Relaxed structures: InBP2

One point defect at a time was put into InBP2: In-on-B antisite; P vacancy (4-fold site); B-on-P antisite (3-fold site). The perfect cell has 36 atoms. Its lattice was held, and the atoms relaxed.

InBP2 (P3m1), relaxed in r2SCAN+rVV10:
{"group": "P3m1", "cell": {"a": 3.629, "c": 6.309}, "sites": [["B", "1a", 0, 0, 0.008], ["In", "1b", "1/3", "2/3", 0.5132], ["P", "1a", 0, 0, 0.3176], ["P", "1b", "1/3", "2/3", 0.9113]]}

A neutral In-on-B antisite in InBP2 (P3m1), 36-atom cell, relaxed in r2SCAN:
{"group": "R3m", "cell": {"a": 10.936, "c": 18.947}, "sites": [["B", "3a", 0, 0, 0.0017], ["B", "3a", 0, 0, 0.3381], ["B", "18c", 0.0104, 0.3401, 0.0017], ["In", "3a", 0, 0, 0.6682], ["In", "9b", 0.2156, 0.4312, 0.5078], ["In", "9b", 0.2187, 0.4374, 0.168], ["In", "9b", 0.2221, 0.111, 0.1702], ["P", "3a", 0, 0, 0.1052], ["P", "3a", 0, 0, 0.4422], ["P", "3a", 0, 0, 0.7965], ["P", "9b", 0.2036, 0.4071, 0.2991], ["P", "9b", 0.2207, 0.4413, 0.6382], ["P", "9b", 0.2214, 0.4428, 0.9707], ["P", "18c", 0.0011, 0.3319, 0.7709]]}

A neutral In-on-B antisite in InBP2 (P3m1), 36-atom cell, relaxed in PBEsol:
{"group": "R3m", "cell": {"a": 10.8, "c": 18.935}, "sites": [["B", "3a", 0, 0, 0.0006], ["B", "3a", 0, 0, 0.3371], ["B", "18c", 0.01, 0.3391, 0.001], ["In", "3a", 0, 0, 0.6691], ["In", "9b", 0.2145, 0.429, 0.5092], ["In", "9b", 0.2186, 0.4373, 0.1686], ["In", "9b", 0.2213, 0.1106, 0.1714], ["P", "3a", 0, 0, 0.1038], ["P", "3a", 0, 0, 0.4409], ["P", "3a", 0, 0, 0.7973], ["P", "9b", 0.2032, 0.4064, 0.2993], ["P", "9b", 0.2206, 0.4412, 0.639], ["P", "9b", 0.2216, 0.4432, 0.9711], ["P", "18c", 0.0017, 0.3369, 0.4366]]}

A neutral In-on-B antisite in InBP2 (P3m1), 36-atom cell, relaxed in r2SCAN+rVV10:
{"group": "R3m", "cell": {"a": 10.888, "c": 18.927}, "sites": [["B", "3a", 0, 0, 0.0015], ["B", "3a", 0, 0, 0.3378], ["B", "18c", 0.01, 0.3396, 0.0015], ["In", "3a", 0, 0, 0.6684], ["In", "9b", 0.2153, 0.4306, 0.5081], ["In", "9b", 0.2187, 0.4375, 0.1682], ["In", "9b", 0.222, 0.111, 0.1706], ["P", "3a", 0, 0, 0.105], ["P", "3a", 0, 0, 0.4419], ["P", "3a", 0, 0, 0.7966], ["P", "9b", 0.2036, 0.4072, 0.2991], ["P", "9b", 0.2206, 0.4412, 0.6383], ["P", "9b", 0.2214, 0.4428, 0.9707], ["P", "18c", 0.0013, 0.3319, 0.7708]]}

A neutral P vacancy (4-fold site) in InBP2 (P3m1), 36-atom cell, relaxed in r2SCAN:
{"group": "R3m", "cell": {"a": 10.936, "c": 18.947}, "sites": [["B", "3a", 0, 0, 0.0048], ["B", "3a", 0, 0, 0.3382], ["B", "3a", 0, 0, 0.6512], ["B", "18c", 0.0052, 0.3338, 0.6704], ["In", "9b", 0.1805, 0.0902, 0.8338], ["In", "9b", 0.2205, 0.4409, 0.1699], ["In", "9b", 0.2221, 0.4442, 0.8391], ["P", "3a", 0, 0, 0.1081], ["P", "3a", 0, 0, 0.4413], ["P", "9b", 0.2154, 0.1077, 0.6372], ["P", "9b", 0.2208, 0.1104, 0.9702], ["P", "9b", 0.2214, 0.4427, 0.9726], ["P", "18c", 0.0118, 0.3427, 0.4407]]}

A neutral P vacancy (4-fold site) in InBP2 (P3m1), 36-atom cell, relaxed in PBEsol:
{"group": "R3m", "cell": {"a": 10.8, "c": 18.935}, "sites": [["B", "3a", 0, 0, 0.0034], ["B", "3a", 0, 0, 0.3379], ["B", "3a", 0, 0, 0.6537], ["B", "18c", 0.0001, 0.3375, 0.3363], ["In", "9b", 0.1797, 0.0898, 0.8341], ["In", "9b", 0.2201, 0.4401, 0.1713], ["In", "9b", 0.2222, 0.1111, 0.173], ["P", "3a", 0, 0, 0.1067], ["P", "3a", 0, 0, 0.4412], ["P", "9b", 0.2163, 0.1082, 0.6382], ["P", "9b", 0.2213, 0.1106, 0.9701], ["P", "9b", 0.2216, 0.4432, 0.9731], ["P", "18c", 0.0121, 0.3424, 0.4398]]}

A neutral P vacancy (4-fold site) in InBP2 (P3m1), 36-atom cell, relaxed in r2SCAN+rVV10:
{"group": "R3m", "cell": {"a": 10.888, "c": 18.927}, "sites": [["B", "3a", 0, 0, 0.0045], ["B", "3a", 0, 0, 0.3382], ["B", "3a", 0, 0, 0.6513], ["B", "18c", 0.005, 0.3339, 0.6703], ["In", "9b", 0.1804, 0.0902, 0.8338], ["In", "9b", 0.2205, 0.441, 0.1701], ["In", "9b", 0.2221, 0.1111, 0.1726], ["P", "3a", 0, 0, 0.1078], ["P", "3a", 0, 0, 0.4414], ["P", "9b", 0.2162, 0.1081, 0.6373], ["P", "9b", 0.2209, 0.1104, 0.97], ["P", "9b", 0.2215, 0.4429, 0.9726], ["P", "18c", 0.0117, 0.3427, 0.4407]]}

A neutral B-on-P antisite (3-fold site) in InBP2 (P3m1), 36-atom cell, relaxed in r2SCAN:
{"group": "R3m", "cell": {"a": 10.936, "c": 18.947}, "sites": [["B", "3a", 0, 0, 0.8656], ["B", "9b", 0.0979, 0.1958, 0.89], ["B", "9b", 0.1077, 0.5538, 0.8906], ["B", "9b", 0.1103, 0.2205, 0.557], ["In", "3a", 0, 0, 0.0612], ["In", "3a", 0, 0, 0.3923], ["In", "3a", 0, 0, 0.7441], ["In", "18c", 0.0005, 0.3365, 0.3929], ["P", "3a", 0, 0, 0.1931], ["P", "3a", 0, 0, 0.5249], ["P", "9b", 0.1054, 0.2108, 0.6609], ["P", "9b", 0.1097, 0.5548, 0.9938], ["P", "9b", 0.1102, 0.2204, 0.9932], ["P", "18c", 0.0036, 0.3339, 0.526]]}

A neutral B-on-P antisite (3-fold site) in InBP2 (P3m1), 36-atom cell, relaxed in PBEsol:
{"group": "R3m", "cell": {"a": 10.8, "c": 18.935}, "sites": [["B", "3a", 0, 0, 0.2003], ["B", "9b", 0.0993, 0.1986, 0.2223], ["B", "9b", 0.1087, 0.5543, 0.2234], ["B", "9b", 0.1108, 0.2215, 0.8897], ["In", "3a", 0, 0, 0.0795], ["In", "3a", 0, 0, 0.3952], ["In", "3a", 0, 0, 0.7262], ["In", "18c", 0.0005, 0.3374, 0.7269], ["P", "3a", 0, 0, 0.527], ["P", "3a", 0, 0, 0.8584], ["P", "9b", 0.1041, 0.2081, 0.9933], ["P", "9b", 0.1092, 0.5546, 0.3265], ["P", "9b", 0.1104, 0.2207, 0.3257], ["P", "18c", 0.0039, 0.3356, 0.8599]]}

A neutral B-on-P antisite (3-fold site) in InBP2 (P3m1), 36-atom cell, relaxed in r2SCAN+rVV10:
{"group": "R3m", "cell": {"a": 10.888, "c": 18.927}, "sites": [["B", "3a", 0, 0, 0.8656], ["B", "9b", 0.0983, 0.1967, 0.8897], ["B", "9b", 0.108, 0.554, 0.8905], ["B", "9b", 0.1104, 0.2209, 0.5568], ["In", "3a", 0, 0, 0.0614], ["In", "3a", 0, 0, 0.3926], ["In", "3a", 0, 0, 0.7443], ["In", "18c", 0.0004, 0.3366, 0.3931], ["P", "3a", 0, 0, 0.1931], ["P", "3a", 0, 0, 0.5249], ["P", "9b", 0.1053, 0.2106, 0.6607], ["P", "9b", 0.1096, 0.5548, 0.9937], ["P", "9b", 0.1103, 0.2205, 0.993], ["P", "18c", 0.0036, 0.3344, 0.526]]}
